Relaxed structures: LaCo2BP

In LaCo2BP, one La atom in 5 was replaced by K or Y. All runs used one cell of 25 atoms, in which the atoms and the lattice relaxed.

LaCo2BP (I4mm), relaxed in r2SCAN+SOC:
{"group": "I4mm", "cell": {"a": 3.646, "c": 10.888}, "sites": [["B", "2a", 0, 0, 0.6671], ["Co", "4b", 0, 0.5, 0.2394], ["La", "2a", 0, 0, 0.9999], ["P", "2a", 0, 0, 0.3504]]}

K substituting for La in LaCo2BP (I4mm), 1 in 5, relaxed in r2SCAN:
{"group": "I4", "cell": {"a": 8.118, "c": 11.067}, "sites": [["B", "2a", 0, 0, 0.4658], ["B", "8c", 0.1007, 0.2998, 0.9688], ["Co", "4b", 0, 0.5, 0.0379], ["Co", "8c", 0.0991, 0.8009, 0.0416], ["Co", "8c", 0.0995, 0.8005, 0.539], ["K", "2a", 0, 0, 0.8012], ["La", "8c", 0.1092, 0.3046, 0.2994], ["P", "2a", 0, 0, 0.1539], ["P", "8c", 0.1006, 0.3025, 0.6473]]}

K substituting for La in LaCo2BP (I4mm), 1 in 5, relaxed in PBEsol:
{"group": "I4", "cell": {"a": 8.087, "c": 10.822}, "sites": [["B", "2a", 0, 0, 0.4616], ["B", "8c", 0.1009, 0.2998, 0.9663], ["Co", "4b", 0, 0.5, 0.038], ["Co", "8c", 0.099, 0.801, 0.0416], ["Co", "8c", 0.0994, 0.8007, 0.5387], ["K", "2a", 0, 0, 0.8013], ["La", "8c", 0.1069, 0.3042, 0.3], ["P", "2a", 0, 0, 0.1568], ["P", "8c", 0.1005, 0.3021, 0.6499]]}

K substituting for La in LaCo2BP (I4mm), 1 in 5, relaxed in r2SCAN+SOC:
{"group": "I4", "cell": {"a": 8.12, "c": 11.059}, "sites": [["B", "2a", 0, 0, 0.4658], ["B", "8c", 0.1007, 0.2998, 0.9688], ["Co", "4b", 0, 0.5, 0.0379], ["Co", "8c", 0.0991, 0.8009, 0.0417], ["Co", "8c", 0.0995, 0.8005, 0.539], ["K", "2a", 0, 0, 0.8012], ["La", "8c", 0.1092, 0.3045, 0.2994], ["P", "2a", 0, 0, 0.1538], ["P", "8c", 0.1006, 0.3024, 0.6473]]}

Y substituting for La in LaCo2BP (I4mm), 1 in 5, relaxed in r2SCAN:
{"group": "I4", "cell": {"a": 8.141, "c": 10.719}, "sites": [["B", "2a", 0, 0, 0.4671], ["B", "8c", 0.0998, 0.2993, 0.9644], ["Co", "4b", 0, 0.5, 0.0391], ["Co", "8c", 0.0998, 0.8008, 0.0378], ["Co", "8c", 0.0999, 0.8001, 0.5405], ["La", "8c", 0.1017, 0.3001, 0.3009], ["P", "2a", 0, 0, 0.1514], ["P", "8c", 0.1001, 0.2992, 0.653], ["Y", "2a", 0, 0, 0.7991]]}

Y substituting for La in LaCo2BP (I4mm), 1 in 5, relaxed in PBEsol:
{"group": "I4", "cell": {"a": 8.113, "c": 10.471}, "sites": [["B", "2a", 0, 0, 0.4644], ["B", "8c", 0.0999, 0.2993, 0.9608], ["Co", "4b", 0, 0.5, 0.0389], ["Co", "8c", 0.0998, 0.8007, 0.0376], ["Co", "8c", 0.1, 0.8, 0.5408], ["La", "8c", 0.1012, 0.2997, 0.3014], ["P", "2a", 0, 0, 0.1538], ["P", "8c", 0.1001, 0.2995, 0.6559], ["Y", "2a", 0, 0, 0.7999]]}

Y substituting for La in LaCo2BP (I4mm), 1 in 5, relaxed in r2SCAN+SOC:
{"group": "I4", "cell": {"a": 8.143, "c": 10.712}, "sites": [["B", "2a", 0, 0, 0.4671], ["B", "8c", 0.0998, 0.2993, 0.9643], ["Co", "4b", 0, 0.5, 0.0391], ["Co", "8c", 0.0998, 0.8008, 0.0378], ["Co", "8c", 0.1, 0.8001, 0.5405], ["La", "8c", 0.1017, 0.3, 0.3008], ["P", "2a", 0, 0, 0.1513], ["P", "8c", 0.1001, 0.2992, 0.653], ["Y", "2a", 0, 0, 0.799]]}
